Cubic ScHfCo4 from first principles

ScHfCo4 was modelled from ScZrCo4 (F-43m; itself made from ScIr2 by substitution) by replacing Zr by Hf.

The geometry is from PBEsol (VASP, 450 eV cutoff) under symmetry constraints. Values from the machine-learned potential SevenNet-0 follow a separate relaxation.

Computing times, on virtual CPUs of a shared server
Method | k-points | One run
PBEsol (VASP) | 9×9×9 | 70 s on 1 CPU
r2SCAN (VASP) | 9×9×9 | 6.3 min on 1 CPU
SevenNet-0 | n/a | under 1 s on 1 CPU
One run is the wall time to compute the 6-atom cell from scratch, at fixed geometry with those k-points, plus any analysis of its bands, orbitals and charges, which differs between methods.

The density of states is a broadened average over interpolated bands, and can be 20% or more from the value at the Fermi level itself. The properties listed below are for a state with no moment on Co.

Property | PBEsol | SevenNet-0
Formation energy (eV/atom) | −0.394 | −0.376
Volume per atom (Å³) | 12.78 | 13.45
Bulk modulus (GPa) | n/a | 153
Density of states at E_F (states/eV per atom) | 1.09 | n/a

It has no band gap in PBEsol, and the states at the Fermi level are mainly Co d.

At 0 K, SevenNet-0 finds no imaginary vibration in a supercell of 48 atoms.

The crystal is cubic (F-43m). Its primitive cell in extended XYZ format, in Å:
6
Lattice="-3.3716 0 -3.3716 0 -3.3716 -3.3716 -3.3716 -3.3716 0" pbc="T T T"
Sc -1.686 -1.686 -1.686
Co -4.213 -2.53 -2.53
Co -4.213 -4.213 -4.213
Co -2.53 -2.53 -4.213
Co -2.53 -4.213 -2.53
Hf 0 0 0